Relaxed structures: BaCaTi2O6

Biaxial strain was applied to BaCaTi2O6 in the (001) plane. Positive strain is tensile. Indices refer to the conventional cell of the ordered crystal (Amm2). The atoms and the rest of the lattice relaxed, so that the only stress is the imposed one.

BaCaTi2O6 (Amm2), -1% biaxial strain in the (001) plane, relaxed in PBE (VASP):
{"group": "Amm2", "cell": {"a": 7.764, "b": 5.577, "c": 5.749}, "sites": [["Ba", "2b", 0.5, 0, 0.0026], ["Ca", "2a", 0, 0, 0.05], ["O", "2a", 0, 0, 0.4667], ["O", "2b", 0.5, 0, 0.486], ["O", "8f", 0.2379, 0.2499, 0.23], ["Ti", "4c", 0.243, 0, 0.5172]]}

BaCaTi2O6 (Amm2), +1% biaxial strain in the (001) plane, relaxed in PBE (VASP):
{"group": "Amm2", "cell": {"a": 7.921, "b": 5.69, "c": 5.678}, "sites": [["Ba", "2b", 0.5, 0, 0.0034], ["Ca", "2a", 0, 0, 0.0483], ["O", "2a", 0, 0, 0.4689], ["O", "2b", 0.5, 0, 0.4886], ["O", "8f", 0.2377, 0.2493, 0.729], ["Ti", "4c", 0.2423, 0, 0.5172]]}

BaCaTi2O6 (Amm2), +2% biaxial strain in the (001) plane, relaxed in PBE (VASP):
{"group": "Amm2", "cell": {"a": 8.0, "b": 5.746, "c": 5.647}, "sites": [["Ba", "2b", 0.5, 0, 0.0038], ["Ca", "2a", 0, 0, 0.0475], ["O", "2a", 0, 0, 0.4695], ["O", "2b", 0.5, 0, 0.4895], ["O", "8f", 0.2375, 0.2486, 0.7286], ["Ti", "4c", 0.2418, 0, 0.5176]]}

BaCaTi2O6 (Amm2), +2% biaxial strain in the (001) plane, other dimensions held, relaxed in PBE (VASP):
{"group": "Amm2", "cell": {"a": 8.0, "b": 5.746, "c": 5.712}, "sites": [["Ba", "2b", 0.5, 0, 0.0049], ["Ca", "2a", 0, 0, 0.0538], ["O", "2a", 0, 0, 0.4681], ["O", "2b", 0.5, 0, 0.4884], ["O", "8f", 0.2378, 0.2484, 0.7265], ["Ti", "4c", 0.242, 0, 0.5194]]}
